Relaxed structures: AgReO4

Biaxial strain was applied to AgReO4 in the (100) plane. Positive strain is tensile. The atoms and the rest of the lattice relaxed, so that the only stress is the imposed one.

AgReO4 (started in I41/a), relaxed in WC (SIESTA):
{"group": "C2/c", "cell": {"a": 7.511, "b": 11.522, "c": 5.311, "beta": 134.99}, "sites": [["Ag", "4e", 0, 0.375, 0.25], ["O", "8f", 0.1411, 0.2108, 0.6571], ["O", "8f", 0.2339, 0.0393, 0.1249], ["Re", "4e", 0, 0.125, 0.75]]}

AgReO4 (I41/a), +2.4% biaxial strain in the (100) plane, relaxed in r2SCAN (VASP):
{"group": "C2/c", "cell": {"a": 7.553, "b": 11.827, "c": 5.226, "beta": 133.28}, "sites": [["Ag", "4e", 0, 0.1221, 0.25], ["O", "8f", 0.1335, 0.2898, 0.1195], ["O", "8f", 0.2277, 0.4566, 0.8349], ["Re", "4e", 0, 0.3737, 0.75]]}

AgReO4 (I41/a), +2.4% biaxial strain in the (100) plane, relaxed in PBEsol (VASP):
{"group": "C2/c", "cell": {"a": 7.466, "b": 11.59, "c": 5.209, "beta": 132.92}, "sites": [["Ag", "4e", 0, 0.122, 0.25], ["O", "8f", 0.1335, 0.2876, 0.1202], ["O", "8f", 0.2306, 0.4589, 0.8339], ["Re", "4e", 0, 0.3736, 0.75]]}

AgReO4 (I41/a), +2.4% biaxial strain in the (100) plane, relaxed in WC (SIESTA):
{"group": "C2/c", "cell": {"a": 7.498, "b": 11.794, "c": 5.177, "beta": 133.49}, "sites": [["Ag", "4e", 0, 0.1226, 0.25], ["O", "8f", 0.1372, 0.2901, 0.1255], ["O", "8f", 0.2301, 0.4575, 0.8349], ["Re", "4e", 0, 0.3743, 0.75]]}

AgReO4 (I41/a), +3.6% biaxial strain in the (100) plane, relaxed in r2SCAN (VASP):
{"group": "C2/c", "cell": {"a": 7.527, "b": 11.965, "c": 5.163, "beta": 132.35}, "sites": [["Ag", "4e", 0, 0.1213, 0.25], ["O", "8f", 0.1317, 0.2897, 0.1193], ["O", "8f", 0.2257, 0.4544, 0.8295], ["Re", "4e", 0, 0.3726, 0.75]]}

AgReO4 (I41/a), +3.6% biaxial strain in the (100) plane, relaxed in PBEsol (VASP):
{"group": "C2/c", "cell": {"a": 7.399, "b": 11.726, "c": 5.154, "beta": 131.65}, "sites": [["Ag", "4e", 0, 0.1208, 0.25], ["O", "8f", 0.1302, 0.2871, 0.1177], ["O", "8f", 0.229, 0.4563, 0.8276], ["Re", "4e", 0, 0.372, 0.75]]}

AgReO4 (I41/a), +3.6% biaxial strain in the (100) plane, relaxed in WC (SIESTA):
{"group": "C2/c", "cell": {"a": 7.474, "b": 11.932, "c": 5.114, "beta": 132.58}, "sites": [["Ag", "4e", 0, 0.1219, 0.25], ["O", "8f", 0.1354, 0.2901, 0.1253], ["O", "8f", 0.228, 0.4555, 0.8296], ["Re", "4e", 0, 0.3735, 0.75]]}

AgReO4 (I41/a), +3.6% biaxial strain in the (100) plane, other dimensions held, relaxed in r2SCAN (VASP):
{"group": "C2/c", "cell": {"a": 7.727, "b": 11.965, "c": 5.364, "beta": 133.92}, "sites": [["Ag", "4e", 0, 0.1234, 0.25], ["O", "8f", 0.1291, 0.2908, 0.1115], ["O", "8f", 0.2258, 0.4564, 0.8415], ["Re", "4e", 0, 0.374, 0.75]]}

AgReO4 (I41/a), +3.6% biaxial strain in the (100) plane, other dimensions held, relaxed in PBEsol (VASP):
{"group": "C2/c", "cell": {"a": 7.689, "b": 11.726, "c": 5.34, "beta": 133.97}, "sites": [["Ag", "4e", 0, 0.1233, 0.25], ["O", "8f", 0.1299, 0.2889, 0.1143], ["O", "8f", 0.2284, 0.459, 0.8429], ["Re", "4e", 0, 0.3745, 0.75]]}

AgReO4 (I41/a), +3.6% biaxial strain in the (100) plane, other dimensions held, relaxed in WC (SIESTA):
{"group": "C2/c", "cell": {"a": 7.65, "b": 11.932, "c": 5.311, "beta": 133.97}, "sites": [["Ag", "4e", 0, 0.3767, 0.25], ["O", "8f", 0.1325, 0.2091, 0.648], ["O", "8f", 0.2283, 0.0431, 0.1159], ["Re", "4e", 0, 0.1256, 0.75]]}
